Crystal record: TiCo2Ni3Al4 (P4mm)

The starting structure is that of NiAl (Pm-3m), with 2/5 of the Ni replaced by Co and 1/5 of the Al replaced by Ti in one ordered arrangement.

Structure relaxed by r2SCAN in our DFT code. Relaxed separately: PBEsol (our DFT code), the machine-learned potential PET-OMat-S and the hybrid HSE06 (our DFT code).

Computing times, on virtual CPUs of a shared AMD EPYC server
Method | k-points | One run
r2SCAN (our DFT code) | 10×10×2 | 71 s on 1 CPU
r2SCAN (VASP) | 10×10×2 | not given
PBEsol (our DFT code) | 10×10×2 | 35 s on 1 CPU
TPSS (VASP) | 10×10×2 | not given
HSE06 (our DFT code) | 10×10×2 | 74 s on 4 CPUs
PET-OMat-S | n/a | under 1 s on 1 CPU
PBEsol+DMFT (w2dynamics) | 12×12×2 | not given
One run is the wall time to compute the 10-atom cell from scratch, at fixed geometry with those k-points, plus any analysis of its bands, orbitals and charges, which differs between methods. DMFT's k-points and times are for primitive cells, which can have fewer atoms, and one run covers its bands and all the iterations of its loop.

The properties listed below are for a state with no moment on Co or Ni. HSE06 tends to make a metal's bands too wide and its moments too large, so a GGA is often nearer to measurement. The density of states is a broadened average over interpolated bands, and can be 20% or more from the value at the Fermi level itself.

The crystal is tetragonal (P4mm). Its primitive cell in fractional coordinates:
a, b, c = 2.832, 2.832, 14.78 Å; α, β, γ = 90°, 90°, 90°
Al 0.5 0.5 0.1036
Al 0.5 0.5 0.2949
Al 0.5 0.5 0.4904
Al 0.5 0.5 0.9113
Ti 0.5 0.5 0.6999
Co 0 0 0.0086
Co 0 0 0.1999
Ni 0 0 0.3909
Ni 0 0 0.5863
Ni 0 0 0.8143

Property | Method and value
Formation energy (eV/atom) | r2SCAN gives −0.559, PBEsol gives −0.594, PET-OMat-S gives −0.580, HSE06 gives −0.525
Bulk modulus (GPa) | PBEsol gives 181, PET-OMat-S gives 163
Density of states within 0.4 eV of E_F (states/eV per atom) | r2SCAN gives 0.62, PBEsol gives 0.66, HSE06 gives 0.39
Shear modulus (GPa) | PBEsol gives 66, PET-OMat-S gives 68

At 0 K, PBEsol finds no imaginary vibration at the zone centre.